Computed properties of W2MoSnS8 (P-6m2)

W2MoSnS8 was modelled from W2MoReS8 (P-6m2; itself made from MoS2 by substitution) by replacing Re by Sn.

Method
Structure relaxed by PBE+D3(BJ) in the program VASP.

Computing times, on virtual CPUs of a shared server
Method | k-points | One run
PBE+D3(BJ) (VASP) | 11×11×1 | 3.3 min on 2 CPUs
One run is the wall time to compute the 12-atom cell from scratch, at fixed geometry with those k-points, plus any analysis of its bands, orbitals and charges, which differs between methods.

The density of states is a broadened average over interpolated bands, and can be 20% or more from the value at the Fermi level itself. The formation energy's elemental references include the S8 molecule.

Properties
Property | PBE+D3(BJ)
Formation energy (eV/atom) | −0.698
Volume per atom (Å³) | 18.42
Density of states within 0.4 eV of E_F (states/eV per atom) | 0.08

It has no band gap in PBE+D3(BJ). The tight-binding model GFN1-xTB disagrees on the band gap, giving 0.55 eV.

Structure
The crystal is hexagonal (P-6m2). Its primitive cell in extended XYZ format, in Å:
12
Lattice="2.8204 0 -1.6283 -2.8204 0 -1.6283 0 24.0607 0" pbc="T T T"
S 0.94 4.506 -1.628
S -0.94 1.667 -1.628
S 0.94 7.585 -1.628
S -0.94 22.394 -1.628
S 0.94 16.476 -1.628
S -0.94 13.561 -1.628
S 0.94 19.555 -1.628
S -0.94 10.5 -1.628
Mo 0.94 12.03 -1.628
W -0.94 6.045 -1.628
W -0.94 18.016 -1.628
Sn 0.94 0 -1.628